Relaxed structures from a DFT study of interstitial Mg in GeAsSe (Pnna)

They can include metastable forms and reference structures, such as a clean host or a free molecule. Learned potentials proposed many of the starting structures, and made any amorphous part.

A periodic cell (As16Ge16MgSe16, charge +2), relaxed in r2SCAN+rVV10:
49
Lattice="10.1717 0 0 0 10.1885 0 0 0 11.9088" pbc="T T T"
Mg 3.805 0.005 0.315
Se 7.244 1.566 1.359
Se 0.435 8.608 1.36
Se 5.469 8.581 1.429
Se 2.179 1.622 1.466
As 8.069 5.93 1.55
As 4.715 4.211 1.63
As 9.799 4.206 1.583
As 2.969 5.931 1.616
Ge 6.398 0.032 2.936
Ge 1.243 10.156 2.948
Ge 8.664 2.56 3.006
Ge 9.152 7.615 2.983
Ge 3.995 7.584 3.122
Ge 3.658 2.606 3.156
Ge 1.262 5.09 3.208
Ge 6.398 5.107 3.196
As 4.698 0.864 4.533
As 9.733 0.901 4.475
As 2.929 9.292 4.529
As 8.056 9.259 4.461
Se 2.135 3.501 4.723
Se 7.29 3.522 4.692
Se 0.357 6.685 4.687
Se 5.529 6.715 4.698
Se 4.773 3.567 7.225
Se 2.884 6.68 7.199
Se 9.78 3.526 7.305
Se 8.04 6.717 7.278
As 2.073 0.946 7.386
As 5.637 9.379 7.391
As 7.35 0.978 7.513
As 0.356 9.342 7.482
Ge 3.822 5.134 8.72
Ge 3.843 0.054 8.817
Ge 8.907 5.134 8.793
Ge 1.431 7.613 8.823
Ge 1.061 2.585 8.945
Ge 6.227 2.67 8.872
Ge 6.612 7.695 8.913
Ge 8.933 0.043 9.162
As 5.466 6.035 10.323
Se 3.124 8.541 10.344
Se 4.535 1.728 10.392
As 2.156 4.289 10.353
As 7.206 4.31 10.408
As 0.414 6.018 10.376
Se 7.959 8.664 10.623
Se 9.899 1.59 10.653

A periodic cell (As16Ge16MgSe16), relaxed in r2SCAN+rVV10:
49
Lattice="10.1717 0 0 0 10.1885 0 0 0 11.9088" pbc="T T T"
Mg 3.993 0.074 0.346
As 9.678 4.305 1.233
Se 6.931 1.529 1.29
As 7.948 6.02 1.432
Se 0.365 8.662 1.387
Se 2.155 1.493 1.495
As 3.008 5.896 1.541
Se 5.471 8.514 1.512
As 4.694 4.108 1.613
Ge 8.815 2.38 2.745
Ge 1.146 5.043 2.941
Ge 9.062 7.614 2.936
Ge 6.353 0.021 2.991
Ge 6.443 5.005 3.121
Ge 3.989 7.478 3.146
Ge 1.2 10.087 3.087
Ge 3.589 2.545 3.157
Se 7.48 3.444 4.521
Se 0.299 6.573 4.543
As 7.987 9.184 4.499
As 4.631 0.824 4.577
Se 1.966 3.502 4.581
As 2.932 9.175 4.576
As 9.689 0.768 4.685
Se 5.491 6.514 4.693
Se 4.768 3.698 7.214
As 0.397 9.447 7.18
As 2.137 0.994 7.326
Se 2.708 6.732 7.337
As 7.291 1.015 7.423
Se 9.796 3.576 7.391
Se 8.136 6.646 7.35
As 5.625 9.354 7.361
Ge 3.826 0.009 8.804
Ge 6.202 2.706 8.818
Ge 3.752 5.192 8.765
Ge 8.971 0.033 8.935
Ge 1.108 2.555 8.944
Ge 6.638 7.686 8.88
Ge 8.98 5.131 8.987
Ge 1.236 7.759 9.021
Se 4.521 1.742 10.314
As 5.454 6.087 10.329
As 2.215 4.178 10.427
As 7.134 4.301 10.432
Se 3.214 8.589 10.45
Se 8.033 8.7 10.511
Se 9.912 1.478 10.559
As 0.479 5.896 10.639

A periodic cell (As16Ge16MgSe16, charge -2), relaxed in r2SCAN+rVV10:
49
Lattice="10.1717 0 0 0 10.1885 0 0 0 11.9088" pbc="T T T"
Se 6.754 2.239 0.682
Se 5.633 8.718 1.288
As 4.573 4.235 1.37
As 3.01 6.166 1.421
Se 1.911 1.558 1.46
As 9.84 4.293 1.477
As 8.099 5.989 1.469
Se 0.283 8.595 1.587
Ge 8.649 2.059 2.27
Ge 6.582 0.265 2.722
Ge 3.589 2.491 2.855
Ge 6.376 4.972 2.898
Ge 1.342 5.284 2.938
Ge 4.22 7.721 2.882
Ge 8.918 7.628 3.146
Ge 1.199 10.161 3.121
Se 7.324 3.24 4.244
As 4.767 0.926 4.37
As 3.112 9.296 4.412
Se 2.349 3.757 4.54
Se 5.525 6.524 4.497
Mg 9.839 3.585 4.726
Se 0.222 6.456 4.697
As 7.871 9.26 4.668
As 9.793 0.697 4.833
Se 8.123 6.846 7.161
Se 4.949 3.532 7.303
Se 3.014 6.619 7.309
As 0.463 9.201 7.339
As 2.18 0.789 7.374
Se 9.719 3.414 7.35
As 7.23 0.838 7.525
As 5.515 9.24 7.482
Ge 3.915 5.038 8.806
Ge 8.829 5.163 8.8
Ge 1.173 2.46 8.861
Ge 1.509 7.582 8.935
Ge 6.652 7.58 8.908
Ge 3.797 10.116 9.014
Ge 8.997 10.102 8.981
Ge 6.182 2.469 9.056
As 2.204 4.133 10.35
As 0.491 5.876 10.347
As 5.576 5.914 10.409
Se 9.893 1.514 10.492
Se 4.542 1.559 10.53
Se 8.101 8.571 10.54
As 7.294 4.084 10.584
Se 2.961 8.557 10.576

A periodic cell (As16Ge16MgSe16, charge -1, atomic moments summing to 0.6 μB), relaxed in r2SCAN+rVV10:
49
Lattice="10.1717 0 0 0 10.1885 0 0 0 11.9088" pbc="T T T"
Se 6.913 1.725 1.071
As 9.773 4.394 1.217
Se 5.515 8.648 1.33
Se 2.016 1.565 1.36
As 4.668 4.257 1.37
As 3.068 6.135 1.394
As 8.008 6.087 1.369
Se 0.381 8.62 1.433
Ge 8.935 2.273 2.429
Ge 6.346 0.155 2.772
Ge 3.633 2.499 2.847
Ge 1.297 5.228 2.788
Ge 6.421 5.043 2.928
Ge 8.974 7.704 2.942
Ge 4.155 7.649 2.984
Ge 1.276 10.176 3.006
Se 7.475 3.358 4.282
As 7.961 9.389 4.429
As 4.691 0.893 4.499
Se 2.235 3.759 4.471
Se 0.274 6.558 4.534
As 3.044 9.261 4.471
Se 5.536 6.516 4.564
As 9.833 0.774 4.709
Mg 9.834 3.964 5.095
Se 2.847 6.527 7.236
As 0.456 9.305 7.245
Se 4.805 3.512 7.295
Se 8.029 6.496 7.322
As 5.587 9.283 7.333
As 2.189 0.861 7.397
As 7.256 0.893 7.474
Se 9.664 3.309 7.571
Ge 3.82 5.057 8.792
Ge 1.429 7.613 8.881
Ge 6.572 7.608 8.905
Ge 3.866 10.077 8.938
Ge 6.139 2.494 8.986
Ge 8.882 5.073 9.005
Ge 8.994 10.127 8.96
Ge 1.208 2.401 9.055
As 2.211 4.153 10.442
As 5.458 5.96 10.406
Se 4.651 1.47 10.524
As 7.152 4.17 10.506
As 0.486 5.919 10.474
Se 3.043 8.483 10.471
Se 8.144 8.514 10.473
Se 9.939 1.378 10.621

A periodic cell (As16Ge16MgSe16, charge +1, atomic moments summing to 0.6 μB), relaxed in r2SCAN+rVV10:
49
Lattice="10.1717 0 0 0 10.1885 0 0 0 11.9088" pbc="T T T"
Mg 3.823 0.034 0.324
Se 7.162 1.568 1.36
Se 0.44 8.649 1.376
Se 5.463 8.589 1.436
Se 2.16 1.609 1.482
As 9.771 4.247 1.454
As 8.053 5.977 1.482
As 4.711 4.195 1.601
As 2.984 5.937 1.569
Ge 8.712 2.541 2.946
Ge 6.388 0.029 2.965
Ge 9.132 7.635 2.96
Ge 1.23 10.163 3.012
Ge 1.229 5.09 3.106
Ge 6.417 5.105 3.136
Ge 3.988 7.576 3.109
Ge 3.648 2.606 3.153
As 9.701 0.875 4.543
As 8.04 9.237 4.487
As 4.677 0.862 4.552
Se 7.338 3.549 4.637
Se 0.341 6.657 4.634
As 2.928 9.262 4.552
Se 2.104 3.543 4.678
Se 5.512 6.669 4.671
Se 4.8 3.606 7.251
Se 2.82 6.664 7.263
Se 8.058 6.68 7.324
As 2.088 0.965 7.368
Se 9.787 3.559 7.354
As 0.38 9.367 7.371
As 5.639 9.376 7.386
As 7.353 0.981 7.486
Ge 3.846 0.063 8.815
Ge 3.802 5.135 8.766
Ge 6.254 2.672 8.881
Ge 8.938 5.14 8.895
Ge 1.377 7.658 8.907
Ge 6.613 7.695 8.922
Ge 1.074 2.569 8.957
Ge 8.962 0.016 9.085
As 5.465 6.045 10.347
Se 4.551 1.738 10.392
As 2.181 4.223 10.411
Se 3.187 8.561 10.375
As 7.19 4.311 10.456
As 0.453 5.954 10.496
Se 9.895 1.543 10.627
Se 8.001 8.662 10.6

A periodic cell (As16Ge16MgSe16, charge -2), relaxed in r2SCAN+rVV10:
49
Lattice="10.1717 0 0 0 10.1885 0 0 0 11.9088" pbc="T T T"
Mg 4.34 0.204 0.375
As 4.614 4.344 1.231
As 9.677 4.33 1.204
Se 6.602 1.51 1.339
As 8.001 6.111 1.367
Se 0.329 8.764 1.36
Se 2.329 1.456 1.487
As 2.892 6.075 1.486
Se 5.499 8.481 1.679
Ge 8.778 2.321 2.643
Ge 1.168 5.03 2.899
Ge 6.368 5.025 2.868
Ge 9.078 7.675 2.922
Ge 3.84 2.632 3.138
Ge 1.284 10.132 3.056
Ge 6.251 0.038 3.201
Ge 3.937 7.454 3.194
Se 7.42 3.468 4.33
Se 1.946 3.466 4.489
Se 0.275 6.558 4.491
As 8.076 9.25 4.522
Se 5.439 6.347 4.63
As 2.857 9.097 4.635
As 9.779 0.858 4.659
As 4.514 0.718 4.84
As 5.691 9.413 7.209
Se 4.865 3.836 7.31
As 0.399 9.406 7.275
As 2.092 0.997 7.365
As 7.343 1.05 7.411
Se 9.835 3.694 7.427
Se 8.111 6.743 7.477
Se 2.903 6.751 7.482
Ge 3.89 0 8.72
Ge 6.269 2.711 8.838
Ge 8.943 0.036 8.993
Ge 1.095 2.596 8.959
Ge 3.865 5.198 9.001
Ge 8.961 5.203 9.044
Ge 6.453 7.707 9.03
Ge 1.373 7.79 9.073
Se 4.527 1.771 10.225
As 2.178 4.18 10.488
As 7.275 4.161 10.524
Se 3.333 8.664 10.508
Se 9.896 1.535 10.574
Se 8.04 8.741 10.594
As 5.538 5.894 10.713
As 0.501 5.968 10.672

A periodic cell (As16Ge16MgSe16, charge +2), relaxed in HSE06:
49
Lattice="10.1717 0 0 0 10.1885 0 0 0 11.9088" pbc="T T T"
Mg 3.811 0.01 0.309
Se 7.235 1.57 1.373
Se 0.443 8.605 1.353
Se 5.468 8.588 1.428
Se 2.177 1.608 1.474
As 9.806 4.197 1.603
As 2.982 5.92 1.624
As 8.087 5.919 1.566
As 4.718 4.201 1.65
Ge 6.395 0.029 2.93
Ge 1.249 10.141 2.939
Ge 8.661 2.549 3.009
Ge 9.173 7.615 2.972
Ge 4.003 7.585 3.103
Ge 3.653 2.589 3.15
Ge 1.275 5.088 3.208
Ge 6.409 5.103 3.193
As 8.062 9.256 4.436
As 4.695 0.851 4.518
As 9.738 0.882 4.459
As 2.94 9.289 4.507
Se 2.135 3.488 4.706
Se 7.279 3.504 4.674
Se 0.385 6.702 4.664
Se 5.542 6.729 4.666
Se 2.89 6.705 7.231
Se 4.752 3.538 7.265
Se 9.762 3.518 7.326
Se 8.045 6.73 7.296
As 2.064 0.948 7.413
As 5.629 9.386 7.402
As 7.336 0.972 7.53
As 0.354 9.358 7.496
Ge 3.818 5.138 8.725
Ge 3.84 0.059 8.826
Ge 8.898 5.137 8.796
Ge 1.43 7.632 8.835
Ge 6.22 2.661 8.894
Ge 6.616 7.708 8.912
Ge 1.048 2.592 8.951
Ge 8.93 0.051 9.165
As 2.143 4.301 10.337
As 5.467 6.047 10.305
Se 3.14 8.54 10.335
Se 4.516 1.734 10.391
As 7.195 4.323 10.399
As 0.409 6.024 10.361
Se 9.88 1.608 10.643
Se 7.97 8.661 10.609

A periodic cell (As16Ge16MgSe16, charge +1, net moment 1 μB), relaxed in HSE06:
49
Lattice="10.1717 0 0 0 10.1885 0 0 0 11.9088" pbc="T T T"
Mg 3.836 0.039 0.318
Se 7.159 1.571 1.369
Se 0.442 8.638 1.378
Se 5.46 8.594 1.444
Se 2.159 1.593 1.497
As 9.776 4.253 1.465
As 8.056 5.971 1.503
As 4.713 4.183 1.627
As 3.002 5.926 1.585
Ge 8.721 2.528 2.94
Ge 6.389 0.032 2.956
Ge 9.148 7.627 2.957
Ge 1.23 10.145 3.008
Ge 3.644 2.587 3.15
Ge 1.24 5.089 3.104
Ge 6.424 5.096 3.145
Ge 3.996 7.577 3.101
As 4.678 0.852 4.536
As 9.707 0.856 4.542
As 8.047 9.237 4.463
As 2.941 9.267 4.533
Se 7.332 3.519 4.615
Se 0.365 6.666 4.617
Se 5.528 6.686 4.648
Se 2.092 3.518 4.653
Se 4.769 3.579 7.281
Se 2.827 6.701 7.304
Se 8.081 6.701 7.344
As 2.086 0.97 7.391
Se 9.77 3.547 7.375
As 0.379 9.392 7.364
As 5.633 9.383 7.399
As 7.336 0.98 7.499
Ge 3.843 0.06 8.826
Ge 3.795 5.139 8.767
Ge 6.237 2.669 8.889
Ge 8.931 5.139 8.898
Ge 1.357 7.678 8.921
Ge 6.624 7.708 8.916
Ge 1.067 2.576 8.961
Ge 8.965 0.03 9.075
As 5.466 6.061 10.323
Se 4.535 1.742 10.384
As 2.171 4.234 10.395
As 7.173 4.318 10.438
Se 3.191 8.563 10.373
As 0.441 5.947 10.494
Se 9.883 1.558 10.613
Se 8.023 8.661 10.573

A periodic cell (As16Ge16MgSe16), relaxed in HSE06:
49
Lattice="10.1717 0 0 0 10.1885 0 0 0 11.9088" pbc="T T T"
Mg 4.021 0.084 0.338
Se 6.928 1.527 1.307
As 9.684 4.304 1.252
As 7.958 6.008 1.448
Se 0.383 8.648 1.402
Se 2.157 1.473 1.51
Se 5.475 8.517 1.528
As 4.688 4.102 1.625
As 3.015 5.886 1.559
Ge 8.824 2.367 2.745
Ge 1.155 5.035 2.947
Ge 9.082 7.6 2.935
Ge 6.363 0.018 2.992
Ge 3.59 2.526 3.149
Ge 6.442 4.997 3.115
Ge 3.993 7.482 3.139
Ge 1.2 10.078 3.092
Se 7.461 3.415 4.489
Se 0.318 6.572 4.535
As 8 9.169 4.488
As 4.637 0.813 4.566
Se 1.966 3.478 4.561
As 2.946 9.183 4.562
As 9.692 0.745 4.7
Se 5.51 6.534 4.662
Se 4.74 3.67 7.247
As 0.397 9.464 7.16
As 2.123 1.006 7.342
As 7.273 1.009 7.432
Se 9.781 3.578 7.402
Se 8.146 6.673 7.366
Se 2.723 6.766 7.388
As 5.609 9.365 7.37
Ge 3.81 0.01 8.81
Ge 6.191 2.7 8.829
Ge 3.75 5.191 8.775
Ge 8.974 0.045 8.916
Ge 1.094 2.569 8.946
Ge 6.641 7.702 8.875
Ge 8.968 5.138 8.983
Ge 1.22 7.781 9.028
Se 4.503 1.745 10.299
As 5.46 6.096 10.31
As 2.197 4.195 10.416
As 7.127 4.309 10.418
Se 3.217 8.595 10.447
Se 9.885 1.497 10.537
Se 8.064 8.696 10.476
As 0.466 5.9 10.624

A periodic cell (As16Ge16MgSe16, charge -1, net moment 1 μB), relaxed in HSE06:
49
Lattice="10.1717 0 0 0 10.1885 0 0 0 11.9088" pbc="T T T"
Se 6.871 1.74 1.112
As 9.767 4.389 1.224
Se 1.992 1.577 1.396
As 4.679 4.25 1.366
As 3.092 6.122 1.385
As 8.025 6.088 1.38
Se 5.536 8.643 1.354
Se 0.408 8.615 1.472
Ge 8.937 2.234 2.41
Ge 6.346 0.15 2.789
Ge 1.304 5.223 2.773
Ge 3.644 2.482 2.854
Ge 6.427 5.04 2.918
Ge 1.268 0.001 3.028
Ge 4.159 7.644 2.979
Ge 8.991 7.7 2.951
Se 7.483 3.337 4.236
Se 2.23 3.762 4.445
As 7.96 9.38 4.423
As 4.682 0.853 4.509
Se 0.271 6.532 4.518
Se 5.542 6.511 4.543
As 3.033 9.242 4.464
As 9.826 0.756 4.739
Mg 9.831 3.952 5.073
Se 4.787 3.523 7.309
Se 8.015 6.513 7.334
Se 2.853 6.555 7.274
As 0.464 9.302 7.257
As 5.589 9.309 7.338
As 2.193 0.858 7.398
As 7.26 0.906 7.486
Se 9.646 3.316 7.57
Ge 3.821 5.069 8.803
Ge 1.443 7.632 8.908
Ge 6.562 7.62 8.912
Ge 3.867 10.086 8.938
Ge 1.199 2.407 9.025
Ge 6.131 2.506 8.977
Ge 8.876 5.09 8.991
Ge 8.99 10.117 8.952
As 2.194 4.16 10.419
As 5.463 5.956 10.413
Se 4.635 1.493 10.5
As 7.149 4.179 10.49
As 0.487 5.924 10.46
Se 3.078 8.481 10.467
Se 8.156 8.507 10.461
Se 9.927 1.387 10.58

A periodic cell (As16Ge16MgSe16, charge -2), relaxed in HSE06:
49
Lattice="10.1717 0 0 0 10.1885 0 0 0 11.9088" pbc="T T T"
Se 6.749 2.273 0.687
Se 5.645 8.706 1.31
As 4.58 4.227 1.387
As 3.03 6.161 1.438
Se 1.903 1.57 1.494
As 9.827 4.295 1.506
As 8.099 5.988 1.504
Se 0.29 8.586 1.623
Ge 8.641 2.019 2.234
Ge 6.595 0.247 2.731
Ge 3.581 2.501 2.871
Ge 6.381 4.952 2.912
Ge 1.349 5.29 2.933
Ge 4.23 7.714 2.894
Ge 1.19 10.17 3.127
Ge 8.929 7.619 3.162
Se 7.327 3.187 4.2
As 4.761 0.913 4.344
As 3.111 9.302 4.399
Se 2.34 3.773 4.533
Se 5.543 6.516 4.491
Mg 9.835 3.556 4.694
Se 0.224 6.443 4.69
As 7.87 9.24 4.668
As 9.773 0.684 4.836
Se 8.14 6.859 7.164
Se 9.694 3.407 7.343
Se 4.932 3.529 7.322
Se 3.026 6.64 7.323
As 2.172 0.792 7.377
As 0.462 9.214 7.354
As 7.221 0.859 7.54
As 5.527 9.263 7.5
Ge 1.149 2.466 8.849
Ge 3.916 5.053 8.804
Ge 8.821 5.17 8.78
Ge 1.527 7.598 8.939
Ge 6.666 7.583 8.896
Ge 3.792 10.124 9.016
Ge 8.985 10.11 8.974
Ge 6.168 2.482 9.072
As 2.192 4.145 10.318
As 0.484 5.882 10.319
As 5.588 5.923 10.389
Se 9.876 1.52 10.472
Se 4.537 1.56 10.529
Se 8.119 8.557 10.513
As 7.296 4.102 10.577
Se 2.996 8.547 10.566

A periodic cell (As16Ge16MgSe16, charge -2), relaxed in HSE06:
49
Lattice="10.1717 0 0 0 10.1885 0 0 0 11.9088" pbc="T T T"
Mg 4.346 0.218 0.379
As 4.616 4.342 1.223
As 9.675 4.33 1.211
Se 6.585 1.512 1.365
As 8.012 6.104 1.379
Se 0.343 8.775 1.392
Se 2.336 1.439 1.507
As 2.896 6.058 1.486
Se 5.497 8.496 1.689
Ge 8.788 2.3 2.639
Ge 1.171 5.02 2.895
Ge 6.37 5.01 2.853
Ge 9.094 7.672 2.924
Ge 3.865 2.612 3.126
Ge 1.298 10.133 3.08
Ge 6.251 0.042 3.204
Ge 3.943 7.446 3.182
Se 7.401 3.437 4.295
Se 1.947 3.435 4.45
Se 0.294 6.554 4.478
As 8.075 9.239 4.518
Se 5.45 6.338 4.603
As 2.873 9.081 4.636
As 9.773 0.827 4.679
As 4.516 0.705 4.842
As 5.686 9.424 7.213
Se 4.845 3.843 7.335
As 0.405 9.422 7.265
As 2.091 1.01 7.365
As 7.331 1.058 7.418
Se 9.823 3.698 7.437
Se 2.919 6.785 7.534
Se 8.119 6.762 7.486
Ge 3.883 0.007 8.714
Ge 6.26 2.721 8.846
Ge 8.931 0.024 8.976
Ge 1.078 2.596 8.96
Ge 3.863 5.205 9.023
Ge 8.959 5.218 9.039
Ge 6.449 7.711 9.029
Ge 1.364 7.816 9.088
Se 4.508 1.776 10.209
Se 9.871 1.524 10.547
As 2.161 4.19 10.484
As 7.274 4.188 10.515
Se 3.338 8.681 10.485
Se 8.058 8.725 10.573
As 5.539 5.9 10.72
As 0.498 5.978 10.66

A periodic cell (As16Ge16MgSe16, charge +2), relaxed in DD-RSH-CAM:
49
Lattice="10.1717 0 0 0 10.1885 0 0 0 11.9088" pbc="T T T"
Mg 3.81 0.01 0.307
Se 7.234 1.57 1.373
Se 0.445 8.605 1.351
Se 5.466 8.591 1.425
Se 2.178 1.605 1.472
As 4.719 4.199 1.644
As 9.808 4.195 1.597
As 2.982 5.92 1.615
As 8.087 5.919 1.558
Ge 6.394 0.029 2.931
Ge 1.249 10.141 2.941
Ge 8.66 2.549 3.009
Ge 9.175 7.614 2.971
Ge 4.004 7.585 3.102
Ge 3.651 2.588 3.15
Ge 1.276 5.088 3.207
Ge 6.41 5.103 3.192
As 8.062 9.254 4.443
As 4.695 0.852 4.526
As 9.738 0.883 4.466
As 2.939 9.287 4.514
Se 2.134 3.489 4.708
Se 7.28 3.506 4.676
Se 0.386 6.701 4.666
Se 5.543 6.728 4.667
Se 2.89 6.704 7.23
Se 4.751 3.538 7.264
Se 9.762 3.519 7.324
Se 8.044 6.729 7.294
As 2.063 0.95 7.405
As 5.63 9.385 7.394
As 7.337 0.974 7.524
As 0.353 9.357 7.489
Ge 3.817 5.138 8.726
Ge 3.841 0.059 8.823
Ge 8.898 5.137 8.797
Ge 1.432 7.632 8.835
Ge 6.218 2.662 8.895
Ge 6.617 7.708 8.912
Ge 1.047 2.593 8.953
Ge 8.93 0.051 9.165
As 2.143 4.301 10.346
As 5.466 6.048 10.312
Se 3.142 8.541 10.335
Se 4.513 1.733 10.392
As 7.195 4.321 10.407
As 0.408 6.027 10.368
Se 9.878 1.608 10.645
Se 7.971 8.661 10.611

A periodic cell (As16Ge16MgSe16, charge +1, net moment 1 μB), relaxed in DD-RSH-CAM:
49
Lattice="10.1717 0 0 0 10.1885 0 0 0 11.9088" pbc="T T T"
Mg 3.834 0.039 0.315
Se 7.158 1.572 1.369
Se 0.443 8.637 1.377
Se 5.459 8.598 1.442
Se 2.16 1.591 1.494
As 9.775 4.248 1.461
As 8.057 5.969 1.496
As 4.713 4.181 1.62
As 3.001 5.927 1.576
Ge 8.718 2.528 2.942
Ge 6.388 0.032 2.958
Ge 9.15 7.626 2.957
Ge 1.23 10.145 3.008
Ge 3.642 2.587 3.149
Ge 1.241 5.089 3.103
Ge 6.424 5.096 3.143
Ge 3.997 7.577 3.1
As 4.678 0.852 4.545
As 9.707 0.857 4.546
As 8.046 9.234 4.468
As 2.94 9.264 4.54
Se 7.332 3.521 4.618
Se 0.366 6.665 4.619
Se 5.529 6.685 4.649
Se 2.092 3.518 4.655
Se 4.768 3.58 7.28
Se 2.829 6.7 7.301
Se 8.079 6.7 7.341
As 2.086 0.972 7.386
Se 9.77 3.549 7.374
As 0.38 9.388 7.362
As 5.634 9.383 7.39
As 7.338 0.983 7.493
Ge 3.844 0.06 8.823
Ge 3.795 5.14 8.769
Ge 6.236 2.669 8.89
Ge 8.929 5.14 8.899
Ge 1.362 7.678 8.919
Ge 6.625 7.709 8.916
Ge 1.066 2.577 8.963
Ge 8.965 0.03 9.077
As 5.466 6.062 10.331
Se 4.531 1.742 10.384
As 2.17 4.237 10.403
As 7.173 4.317 10.447
Se 3.194 8.563 10.372
As 0.441 5.954 10.497
Se 9.882 1.558 10.616
Se 8.027 8.659 10.575

A periodic cell (As16Ge16MgSe16), relaxed in DD-RSH-CAM:
49
Lattice="10.1717 0 0 0 10.1885 0 0 0 11.9088" pbc="T T T"
Mg 4.021 0.084 0.337
Se 6.924 1.53 1.306
As 9.682 4.298 1.251
As 7.958 6.007 1.442
Se 0.385 8.648 1.4
Se 2.157 1.472 1.506
Se 5.475 8.52 1.526
As 4.688 4.1 1.618
As 3.015 5.887 1.552
Ge 8.821 2.363 2.744
Ge 1.156 5.034 2.947
Ge 9.084 7.6 2.934
Ge 6.362 0.02 2.993
Ge 3.588 2.526 3.148
Ge 6.442 4.995 3.114
Ge 3.995 7.481 3.139
Ge 1.201 10.08 3.09
Se 7.462 3.414 4.49
Se 0.318 6.571 4.537
As 8 9.169 4.491
As 4.636 0.814 4.573
Se 1.967 3.478 4.563
As 2.944 9.181 4.567
As 9.693 0.748 4.703
Se 5.512 6.531 4.664
Se 4.738 3.672 7.246
As 0.396 9.461 7.157
As 2.123 1.006 7.338
As 7.274 1.012 7.428
Se 9.782 3.58 7.4
Se 8.144 6.672 7.363
Se 2.724 6.769 7.387
As 5.611 9.364 7.363
Ge 3.811 0.008 8.808
Ge 6.188 2.701 8.829
Ge 3.75 5.193 8.776
Ge 8.974 0.043 8.918
Ge 1.092 2.569 8.948
Ge 6.643 7.702 8.876
Ge 8.967 5.14 8.982
Ge 1.224 7.784 9.029
Se 4.499 1.744 10.3
As 5.459 6.097 10.318
As 2.196 4.196 10.423
As 7.127 4.307 10.425
Se 3.222 8.593 10.448
Se 9.884 1.497 10.54
Se 8.067 8.692 10.479
As 0.467 5.907 10.626

A periodic cell (As16Ge16MgSe16, charge -1, net moment 1 μB), relaxed in DD-RSH-CAM:
49
Lattice="10.1717 0 0 0 10.1885 0 0 0 11.9088" pbc="T T T"
Se 6.865 1.746 1.11
As 9.766 4.381 1.221
Se 1.987 1.582 1.393
As 4.674 4.244 1.362
As 3.092 6.122 1.38
As 8.026 6.084 1.373
Se 5.542 8.644 1.354
Se 0.409 8.612 1.472
Ge 8.933 2.229 2.409
Ge 6.345 0.155 2.789
Ge 1.305 5.222 2.773
Ge 3.639 2.482 2.854
Ge 6.428 5.034 2.916
Ge 1.267 0.003 3.024
Ge 4.163 7.644 2.98
Ge 8.991 7.698 2.952
Se 7.487 3.335 4.238
Se 2.231 3.762 4.447
As 7.96 9.38 4.428
As 4.68 0.861 4.514
Se 0.27 6.528 4.521
Se 5.545 6.507 4.544
As 3.032 9.244 4.467
As 9.825 0.763 4.739
Mg 9.834 3.95 5.077
Se 4.785 3.525 7.307
Se 8.015 6.513 7.333
Se 2.851 6.555 7.271
As 0.464 9.301 7.251
As 5.591 9.308 7.331
As 2.194 0.858 7.394
As 7.262 0.907 7.481
Se 9.647 3.318 7.57
Ge 3.82 5.072 8.804
Ge 1.445 7.634 8.909
Ge 6.564 7.621 8.911
Ge 3.869 10.083 8.938
Ge 1.198 2.407 9.027
Ge 6.129 2.507 8.977
Ge 8.876 5.092 8.994
Ge 8.991 10.116 8.951
As 2.194 4.162 10.427
As 5.465 5.961 10.417
Se 4.631 1.494 10.501
As 7.148 4.18 10.497
As 0.488 5.928 10.466
Se 3.083 8.476 10.469
Se 8.16 8.505 10.462
Se 9.924 1.388 10.582

A periodic cell (As16Ge16MgSe16, charge -2), relaxed in DD-RSH-CAM:
49
Lattice="10.1717 0 0 0 10.1885 0 0 0 11.9088" pbc="T T T"
Se 6.743 2.268 0.693
Se 5.651 8.711 1.308
As 4.578 4.227 1.379
As 3.03 6.166 1.43
Se 1.898 1.571 1.491
As 9.829 4.287 1.504
As 8.101 5.984 1.496
Se 0.29 8.583 1.621
Ge 8.639 2.01 2.236
Ge 6.596 0.248 2.735
Ge 3.578 2.501 2.869
Ge 6.383 4.946 2.908
Ge 1.35 5.294 2.933
Ge 4.235 7.715 2.893
Ge 1.189 10.17 3.122
Ge 8.929 7.616 3.161
Se 7.331 3.186 4.202
As 4.762 0.917 4.351
As 3.112 9.302 4.403
Se 2.339 3.776 4.532
Se 5.546 6.512 4.489
Mg 9.836 3.559 4.699
Se 0.223 6.442 4.693
As 7.868 9.239 4.672
As 9.77 0.688 4.834
Se 8.141 6.852 7.167
Se 9.694 3.411 7.345
Se 4.931 3.531 7.319
Se 3.025 6.64 7.321
As 0.462 9.214 7.348
As 2.171 0.795 7.373
As 7.222 0.861 7.535
As 5.527 9.263 7.491
Ge 3.915 5.054 8.804
Ge 8.821 5.17 8.786
Ge 1.148 2.468 8.852
Ge 1.527 7.599 8.94
Ge 6.666 7.584 8.896
Ge 3.792 10.123 9.015
Ge 8.986 10.111 8.974
Ge 6.166 2.483 9.07
As 2.192 4.145 10.328
As 0.482 5.885 10.329
As 5.588 5.925 10.394
Se 9.877 1.518 10.476
Se 4.534 1.562 10.528
Se 8.121 8.556 10.513
As 7.296 4.101 10.581
Se 3.001 8.545 10.567

A periodic cell (As16Ge16MgSe16, charge -2), relaxed in DD-RSH-CAM:
49
Lattice="10.1717 0 0 0 10.1885 0 0 0 11.9088" pbc="T T T"
Mg 4.346 0.218 0.376
As 4.614 4.337 1.22
As 9.672 4.322 1.211
Se 6.579 1.52 1.361
As 8.012 6.102 1.376
Se 0.345 8.777 1.39
Se 2.34 1.44 1.504
As 2.895 6.057 1.483
Se 5.498 8.501 1.688
Ge 8.785 2.294 2.64
Ge 1.17 5.017 2.897
Ge 6.37 5.003 2.855
Ge 9.097 7.672 2.923
Ge 3.862 2.615 3.126
Ge 1.299 10.137 3.078
Ge 6.251 0.048 3.203
Ge 3.947 7.445 3.182
Se 7.401 3.431 4.298
Se 1.945 3.432 4.453
Se 0.294 6.552 4.481
As 8.076 9.242 4.52
Se 5.452 6.335 4.605
As 2.873 9.08 4.638
As 9.775 0.833 4.684
As 4.513 0.711 4.843
As 5.688 9.419 7.21
Se 4.843 3.846 7.333
As 0.403 9.417 7.261
As 2.09 1.007 7.363
As 7.331 1.058 7.416
Se 9.823 3.7 7.435
Se 2.919 6.791 7.532
Se 8.119 6.765 7.481
Ge 3.884 0.002 8.714
Ge 6.256 2.723 8.846
Ge 8.931 0.02 8.978
Ge 1.075 2.596 8.961
Ge 3.862 5.21 9.022
Ge 8.96 5.222 9.037
Ge 6.453 7.71 9.03
Ge 1.369 7.821 9.09
Se 4.504 1.774 10.209
Se 9.869 1.523 10.549
As 2.16 4.191 10.489
As 7.274 4.19 10.518
Se 3.345 8.675 10.49
Se 8.061 8.72 10.578
As 5.538 5.904 10.722
As 0.5 5.985 10.661
